Relaxed structures: TiCoAl

One point defect at a time was put into TiCoAl: Al vacancy; Ti vacancy; Co vacancy. The perfect cell has 27 atoms. Its lattice was held, and the atoms relaxed.

TiCoAl (I4mm), relaxed in r2SCAN:
{"group": "I4mm", "cell": {"a": 2.819, "c": 10.116}, "sites": [["Al", "2a", 0, 0, 0.3525], ["Co", "2a", 0, 0, 0.9967], ["Ti", "2a", 0, 0, 0.6508]]}

TiCoAl (I4mm), relaxed in r2SCAN+rVV10:
{"group": "I4mm", "cell": {"a": 2.813, "c": 10.094}, "sites": [["Al", "2a", 0, 0, 0.3524], ["Co", "2a", 0, 0, 0.9967], ["Ti", "2a", 0, 0, 0.6509]]}

A neutral Al vacancy in TiCoAl (I4mm), 27-atom cell, relaxed in r2SCAN:
{"group": "I4mm", "cell": {"a": 8.458, "c": 10.116}, "sites": [["Al", "8c", 0.166, 0.166, 0.8138], ["Al", "8d", 0, 0.3317, 0.3117], ["Co", "2a", 0, 0, 0.663], ["Co", "8c", 0.1675, 0.1675, 0.1701], ["Co", "8d", 0, 0.3326, 0.6706], ["Ti", "2a", 0, 0, 0.0267], ["Ti", "8c", 0.1713, 0.1713, 0.5202], ["Ti", "8d", 0, 0.3355, 0.0126]]}

A neutral Al vacancy in TiCoAl (I4mm), 27-atom cell, relaxed in PBEsol:
{"group": "I4mm", "cell": {"a": 8.447, "c": 10.035}, "sites": [["Al", "8c", 0.1662, 0.1662, 0.8144], ["Al", "8d", 0, 0.3308, 0.3122], ["Co", "2a", 0, 0, 0.6637], ["Co", "8c", 0.1674, 0.1674, 0.1683], ["Co", "8d", 0, 0.3329, 0.6699], ["Ti", "2a", 0, 0, 0.026], ["Ti", "8c", 0.1701, 0.1701, 0.52], ["Ti", "8d", 0, 0.3352, 0.0141]]}

A neutral Al vacancy in TiCoAl (I4mm), 27-atom cell, relaxed in r2SCAN+rVV10:
{"group": "I4mm", "cell": {"a": 8.438, "c": 10.094}, "sites": [["Al", "8c", 0.166, 0.166, 0.8138], ["Al", "8d", 0, 0.3315, 0.3119], ["Co", "2a", 0, 0, 0.6631], ["Co", "8c", 0.1672, 0.1672, 0.1703], ["Co", "8d", 0, 0.3328, 0.6706], ["Ti", "2a", 0, 0, 0.0261], ["Ti", "8c", 0.1711, 0.1711, 0.5198], ["Ti", "8d", 0, 0.3353, 0.0127]]}

A neutral Ti vacancy in TiCoAl (I4mm), 27-atom cell, relaxed in r2SCAN (doubtful: the result may have an error that comes from the set-up or the analysis):
{"group": "I4mm", "cell": {"a": 8.458, "c": 10.116}, "sites": [["Al", "2a", 0, 0, 0.6408], ["Al", "8c", 0.1699, 0.1699, 0.1458], ["Al", "8d", 0, 0.3341, 0.6483], ["Co", "2a", 0, 0, 0.0109], ["Co", "8c", 0.1674, 0.1674, 0.5012], ["Co", "8d", 0, 0.3335, 0.0031], ["Ti", "8c", 0.1649, 0.1649, 0.8469], ["Ti", "8d", 0, 0.3232, 0.3544]]}

A neutral Ti vacancy in TiCoAl (I4mm), 27-atom cell, relaxed in PBEsol (doubtful: the result may have an error that comes from the set-up or the analysis):
{"group": "I4mm", "cell": {"a": 8.447, "c": 10.035}, "sites": [["Al", "2a", 0, 0, 0.6417], ["Al", "8c", 0.1697, 0.1697, 0.1467], ["Al", "8d", 0, 0.3343, 0.6487], ["Co", "2a", 0, 0, 0.0096], ["Co", "8c", 0.1667, 0.1667, 0.4998], ["Co", "8d", 0, 0.3333, 0.0018], ["Ti", "8c", 0.1651, 0.1651, 0.8482], ["Ti", "8d", 0, 0.3242, 0.3544]]}

A neutral Ti vacancy in TiCoAl (I4mm), 27-atom cell, relaxed in r2SCAN+rVV10 (doubtful: the result may have an error that comes from the set-up or the analysis):
{"group": "I4mm", "cell": {"a": 8.438, "c": 10.094}, "sites": [["Al", "2a", 0, 0, 0.6409], ["Al", "8c", 0.1698, 0.1698, 0.1461], ["Al", "8d", 0, 0.3342, 0.6484], ["Co", "2a", 0, 0, 0.0108], ["Co", "8c", 0.1672, 0.1672, 0.501], ["Co", "8d", 0, 0.3335, 0.0031], ["Ti", "8c", 0.1648, 0.1648, 0.8468], ["Ti", "8d", 0, 0.3232, 0.3542]]}

A neutral Co vacancy in TiCoAl (I4mm), 27-atom cell, relaxed in r2SCAN (doubtful: the result may have an error that comes from the set-up or the analysis):
{"group": "I4mm", "cell": {"a": 8.458, "c": 10.116}, "sites": [["Al", "2a", 0, 0, 0.6546], ["Al", "8c", 0.1617, 0.1617, 0.1429], ["Al", "8d", 0, 0.3329, 0.6473], ["Co", "8c", 0.1666, 0.1666, 0.5061], ["Co", "8d", 0, 0.3364, 0.0022], ["Ti", "2a", 0, 0, 0.3606], ["Ti", "8c", 0.1688, 0.1688, 0.8539], ["Ti", "8d", 0, 0.3315, 0.3433]]}

A neutral Co vacancy in TiCoAl (I4mm), 27-atom cell, relaxed in PBEsol (doubtful: the result may have an error that comes from the set-up or the analysis):
{"group": "I4mm", "cell": {"a": 8.447, "c": 10.035}, "sites": [["Al", "2a", 0, 0, 0.6537], ["Al", "8c", 0.1614, 0.1614, 0.1433], ["Al", "8d", 0, 0.3329, 0.648], ["Co", "8c", 0.1672, 0.1672, 0.5047], ["Co", "8d", 0, 0.3366, 0.001], ["Ti", "2a", 0, 0, 0.3601], ["Ti", "8c", 0.1676, 0.1676, 0.8539], ["Ti", "8d", 0, 0.3307, 0.3451]]}

A neutral Co vacancy in TiCoAl (I4mm), 27-atom cell, relaxed in r2SCAN+rVV10 (doubtful: the result may have an error that comes from the set-up or the analysis):
{"group": "I4mm", "cell": {"a": 8.438, "c": 10.094}, "sites": [["Al", "2a", 0, 0, 0.6546], ["Al", "8c", 0.1616, 0.1616, 0.1429], ["Al", "8d", 0, 0.3329, 0.6475], ["Co", "8c", 0.1666, 0.1666, 0.506], ["Co", "8d", 0, 0.3365, 0.0022], ["Ti", "2a", 0, 0, 0.3605], ["Ti", "8c", 0.1685, 0.1685, 0.8538], ["Ti", "8d", 0, 0.3315, 0.3433]]}
